Relaxed structures: HfTa2WSi2

In HfTa2WSi2, a fraction x of the Ta atoms was replaced by Nb. Every composition used one cell of 12 atoms with 4 of these sites, and the atoms and the lattice relaxed.

HfTa2WSi2 (Fmm2), relaxed in r2SCAN (our DFT code):
{"group": "Fmm2", "cell": {"a": 5.057, "b": 8.755, "c": 8.735}, "sites": [["Hf", "4a", 0, 0, 0.8431], ["Si", "8b", 0.25, 0.25, 0.2461], ["Ta", "8c", 0, 0.1632, 0.4969], ["W", "4a", 0, 0, 0.1708]]}

HfTa2WSi2 (Fmm2), relaxed in PBEsol (our DFT code):
{"group": "Fmm2", "cell": {"a": 5.049, "b": 8.703, "c": 8.688}, "sites": [["Hf", "4a", 0, 0, 0.8437], ["Si", "8b", 0.25, 0.25, 0.2461], ["Ta", "8c", 0, 0.1628, 0.4968], ["W", "4a", 0, 0, 0.1706]]}

HfTa2WSi2 (Fmm2), relaxed in SCAN+rVV10 (VASP):
{"group": "Fmm2", "cell": {"a": 5.056, "b": 8.675, "c": 8.658}, "sites": [["Hf", "4a", 0, 0, 0.8438], ["Si", "8b", 0.25, 0.25, 0.2458], ["Ta", "8c", 0, 0.1629, 0.4964], ["W", "4a", 0, 0, 0.1718]]}

HfTa2WSi2 (Fmm2), relaxed in r2SCAN+D3(BJ)-ATM (our DFT code):
{"group": "Fmm2", "cell": {"a": 5.042, "b": 8.734, "c": 8.714}, "sites": [["Hf", "4a", 0, 0, 0.8432], ["Si", "8b", 0.25, 0.25, 0.2462], ["Ta", "8c", 0, 0.163, 0.4969], ["W", "4a", 0, 0, 0.1706]]}

HfTa2WSi2 (Fmm2), relaxed in HSE06 (our DFT code):
{"group": "Fmm2", "cell": {"a": 5.058, "b": 8.755, "c": 8.731}, "sites": [["Hf", "4a", 0, 0, 0.8425], ["Si", "8b", 0.25, 0.25, 0.2462], ["Ta", "8c", 0, 0.1638, 0.4969], ["W", "4a", 0, 0, 0.1714]]}

Hf2Ta3NbW2Si4 (Pm), relaxed in PBEsol (our DFT code):
{"group": "Pm", "cell": {"a": 6.142, "b": 5.058, "c": 6.153, "beta": 90.08}, "sites": [["Hf", "1a", 0.1561, 0, 0.1559], ["Hf", "1b", 0.6559, 0.5, 0.6563], ["Nb", "1b", 0.8396, 0.5, 0.1673], ["Si", "2c", 0.0043, 0.2504, 0.5034], ["Si", "2c", 0.5045, 0.2499, 0.004], ["Ta", "1a", 0.3404, 0, 0.6665], ["Ta", "1a", 0.6653, 0, 0.341], ["Ta", "1b", 0.1651, 0.5, 0.8413], ["W", "1a", 0.8297, 0, 0.8271], ["W", "1b", 0.3302, 0.5, 0.3297]]}

HfTaNbWSi2 (Cm), relaxed in r2SCAN (our DFT code):
{"group": "Cm", "cell": {"a": 8.744, "b": 5.076, "c": 6.175, "beta": 134.87}, "sites": [["Hf", "2a", 0.3435, 0.5, 0.9999], ["Nb", "2a", 0.332, 0, 0.6715], ["Si", "4b", 0.4964, 0.2503, 0.501], ["Ta", "2a", 0.1591, 0.5, 0.324], ["W", "2a", 0.1726, 0, 0.0026]]}

HfTaNbWSi2 (Cm), relaxed in PBEsol (our DFT code):
{"group": "Cm", "cell": {"a": 8.689, "b": 5.066, "c": 6.138, "beta": 134.87}, "sites": [["Hf", "2a", 0.3441, 0.5, 0.9999], ["Nb", "2a", 0.3323, 0, 0.6719], ["Si", "4b", 0.4965, 0.2505, 0.5013], ["Ta", "2a", 0.1581, 0.5, 0.3225], ["W", "2a", 0.1725, 0, 0.003]]}

HfTaNbWSi2 (Cm), relaxed in SCAN+rVV10 (VASP):
{"group": "Cm", "cell": {"a": 8.674, "b": 5.077, "c": 6.126, "beta": 134.9}, "sites": [["Hf", "2a", 0.3437, 0.5, 0.9995], ["Nb", "2a", 0.3325, 0, 0.6714], ["Si", "4b", 0.4961, 0.2513, 0.5011], ["Ta", "2a", 0.1579, 0.5, 0.3234], ["W", "2a", 0.1736, 0, 0.0036]]}

HfTaNbWSi2 (Cm), relaxed in r2SCAN+D3(BJ)-ATM (our DFT code):
{"group": "Cm", "cell": {"a": 8.723, "b": 5.058, "c": 6.159, "beta": 134.85}, "sites": [["Hf", "2a", 0.3436, 0.5, 0.9998], ["Nb", "2a", 0.3321, 0, 0.6718], ["Si", "4b", 0.4964, 0.2502, 0.5011], ["Ta", "2a", 0.159, 0.5, 0.3235], ["W", "2a", 0.1725, 0, 0.0028]]}

HfTaNbWSi2 (Cm), relaxed in HSE06 (our DFT code):
{"group": "Cm", "cell": {"a": 8.726, "b": 5.079, "c": 6.164, "beta": 134.83}, "sites": [["Hf", "2a", 0.3429, 0.5, 0.0001], ["Nb", "2a", 0.3306, 0, 0.6693], ["Si", "4b", 0.4966, 0.2501, 0.5013], ["Ta", "2a", 0.1599, 0.5, 0.3254], ["W", "2a", 0.1735, 0, 0.0026]]}

Hf2TaNb3W2Si4 (Pm), relaxed in PBEsol (our DFT code):
{"group": "Pm", "cell": {"a": 6.142, "b": 5.075, "c": 6.151, "beta": 90.03}, "sites": [["Hf", "1a", 0.1554, 0, 0.1557], ["Hf", "1b", 0.6558, 0.5, 0.6555], ["Nb", "1a", 0.3401, 0, 0.6672], ["Nb", "1b", 0.1659, 0.5, 0.8409], ["Nb", "1b", 0.8406, 0.5, 0.1667], ["Si", "2c", 0.0049, 0.2504, 0.504], ["Si", "2c", 0.5044, 0.25, 0.004], ["Ta", "1a", 0.6648, 0, 0.342], ["W", "1a", 0.828, 0, 0.8276], ["W", "1b", 0.3308, 0.5, 0.3284]]}

HfNb2WSi2 (Fmm2), relaxed in r2SCAN (our DFT code):
{"group": "Fmm2", "cell": {"a": 5.098, "b": 8.747, "c": 8.753}, "sites": [["Hf", "4a", 0, 0, 0.156], ["Nb", "8c", 0, 0.1632, 0.5036], ["Si", "8b", 0.25, 0.25, 0.2544], ["W", "4a", 0, 0, 0.828]]}

HfNb2WSi2 (Fmm2), relaxed in PBEsol (our DFT code):
{"group": "Fmm2", "cell": {"a": 5.083, "b": 8.693, "c": 8.691}, "sites": [["Hf", "4a", 0, 0, 0.8447], ["Nb", "8c", 0, 0.1626, 0.4964], ["Si", "8b", 0.25, 0.25, 0.2455], ["W", "4a", 0, 0, 0.1716]]}

HfNb2WSi2 (Fmm2), relaxed in SCAN+rVV10 (VASP):
{"group": "Fmm2", "cell": {"a": 5.098, "b": 8.682, "c": 8.693}, "sites": [["Hf", "4a", 0, 0, 0.1558], ["Nb", "8c", 0, 0.1632, 0.5035], ["Si", "8b", 0.25, 0.25, 0.2546], ["W", "4a", 0, 0, 0.8279]]}

HfNb2WSi2 (Fmm2), relaxed in r2SCAN+D3(BJ)-ATM (our DFT code):
{"group": "Fmm2", "cell": {"a": 5.076, "b": 8.729, "c": 8.734}, "sites": [["Hf", "4a", 0, 0, 0.1558], ["Nb", "8c", 0, 0.163, 0.5035], ["Si", "8b", 0.25, 0.25, 0.2544], ["W", "4a", 0, 0, 0.8283]]}

HfNb2WSi2 (Fmm2), relaxed in HSE06 (our DFT code):
{"group": "Fmm2", "cell": {"a": 5.094, "b": 8.737, "c": 8.726}, "sites": [["Hf", "4a", 0, 0, 0.8435], ["Nb", "8c", 0, 0.1642, 0.4962], ["Si", "8b", 0.25, 0.25, 0.2455], ["W", "4a", 0, 0, 0.173]]}
